Cubic Ti4Co3Ni5Sn4 from first principles

This crystal was modelled from VCo2Sn (Fm-3m) by replacing 62.5% of the Co by Ni in an ordered pattern, then replacing V by Ti.

Method
Structure relaxed by PBE in the program VASP. Relaxed separately: the machine-learned potential SevenNet-0.

Computing times, on virtual CPUs of a shared server
Method | k-points | One run
PBE (VASP) | 5×5×5 | 58 s on 6 CPUs
r2SCAN (VASP) | 5×5×5 | 6.7 min on 2 CPUs
SevenNet-0 | n/a | under 1 s on 1 CPU
One run is the wall time to compute the 16-atom cell from scratch, at fixed geometry with those k-points, plus any analysis of its bands, orbitals and charges, which differs between methods.

The density of states is a broadened average over interpolated bands, and can be 20% or more from the value at the Fermi level itself. The properties listed below are for a state with no moment on Co or Ni. A review of the runs doubts the density of states, as the average over energy may be far from the value at the Fermi level itself, and can even change the other way.

Structure
The crystal is cubic (P-43m). Its primitive cell in POSCAR format:
Ti4Co3Ni5Sn4
1.0
0 0 6.1026
6.1026 0 0
0 6.1026 0
Ti Ni Co Sn
4 5 3 4
Direct
0.4969 0.5031 0.5031
0.4969 0.9969 0.9969
0.0031 0.5031 0.9969
0.0031 0.9969 0.5031
0.25 0.25 0.25
0.25 0.75 0.75
0.75 0.25 0.75
0.75 0.75 0.25
0.75 0.25 0.25
0.75 0.75 0.75
0.25 0.75 0.25
0.25 0.25 0.75
0.9989 0.0011 0.0011
0.9989 0.4989 0.4989
0.5011 0.0011 0.4989
0.5011 0.4989 0.0011

Properties
Method | Formation energy (eV/atom) | Volume per atom (Å³) | Density of states within 0.4 eV of E_F (states/eV per atom)
PBE | −0.384 | 14.20 | 0.89
SevenNet-0 | −0.427 | 14.19 | n/a

It has no band gap in PBE, and the states at the Fermi level are mainly Ni d, Co d and Ti d.

Stability
At 0 K, SevenNet-0 finds it unstable, with imaginary vibration at the zone centre (down to 48i cm⁻¹).